ZrTiTe2 (P-6m2)

ZrTiTe2 was derived from ZrTe (P-6m2) by making a 1 + 1 superlattice of Zr and Ti (0001) planes.

We optimised the atoms and lattice with plane-wave r2SCAN in VASP, keeping the symmetry. We then ran RPA@r2SCAN (VASP) on the result. For comparison we relaxed it with PBEsol (VASP) and the machine-learned potential PET-MAD-S 1.6.

Computing times, on virtual CPUs of a shared AMD EPYC server
Method | k-points | One run
r2SCAN (VASP) | 11×11×5 | not given
PBEsol (VASP) | 11×11×5 | not given
r2SCAN-L (VASP) | 11×11×5 | not given
SCAN (VASP) | 11×11×5 | not given
sX-LDA (VASP) | 6×6×3 | not given
HSE06 (VASP) | 6×6×3 | not given
RPA@r2SCAN (VASP) | n/a | not given
PET-MAD-S 1.6 | n/a | under 1 s on 1 CPU
PBEsol+DMFT (w2dynamics) | 10×10×4 | 6 min on 8 CPUs
One run is the wall time to compute the 4-atom cell from scratch, at fixed geometry with those k-points, plus any analysis of its bands, orbitals and charges, which differs between methods. The RPA's time for a cell covers about twenty starts of its program, on the primitive cell and several k-meshes, which count as one run. DMFT's k-points and times are for primitive cells, which can have fewer atoms, and one run covers its bands and all the iterations of its loop.

The RPA's numerical error is about 5 meV per atom in a crystal with a clear gap and 15 in one without, or at times three times that, so it doesn't resolve smaller differences. Optical values are for the mean permittivity over polarisations, from direct transitions, broadened by 0.1 eV or more, and lack excitons, local fields and phonons. They have a k-mesh of their own (20×20×10), which can leave them a few per cent off. In tests on known crystals, the index and extinction at 193 nm were typically 0.1 off, and at times 0.6. The density of states is a broadened average over interpolated bands, and can be 20% or more from the value at the Fermi level itself.

The crystal is hexagonal (P-6m2). Its primitive cell in POSCAR format:
ZrTiTe2
1.0
3.7444 0 0
-1.8722 3.2427 0
0 0 7.513
Ti Zr Te
1 1 2
Direct
0 0 0
0 0 0.5
0.6667 0.3333 0.2379
0.6667 0.3333 0.7621

Property | Method and value
Formation energy (eV/atom) | r2SCAN gives −0.877, PBEsol gives −0.852, RPA@r2SCAN gives −0.898, PET-MAD-S 1.6 gives −0.890
Volume per atom (Å³) | r2SCAN gives 22.81, PBEsol gives 21.89, PET-MAD-S 1.6 gives 22.88
Reflectance at 589 nm (%) | r2SCAN gives 45.7, PBEsol gives 46.8
Refractive index at 589 nm | r2SCAN gives 3.35, PBEsol gives 3.52
Extinction coefficient at 193 nm | r2SCAN gives 2.23, PBEsol gives 2.42
Bulk modulus (GPa) | PET-MAD-S 1.6 gives 92
Density of states within 0.4 eV of E_F (states/eV per atom) | r2SCAN gives 0.37, PBEsol gives 0.38

It has no band gap in r2SCAN, and the states at the Fermi level are mainly Ti d and Zr d. Dynamical mean-field theory (PBEsol+DMFT in w2dynamics; U = 3.7 eV and J = 0.57 eV on Ti d; a static U of 2 eV on Te p) describes the paramagnet at 600 K. Such results depend on U and J, and some true Mott insulators stay metals. The paramagnet is a Fermi liquid. It has a mass enhancement of 1.1 and no large unscreened d moment.

At 0 K, PET-MAD-S 1.6 finds no imaginary vibration in a supercell of 16 atoms.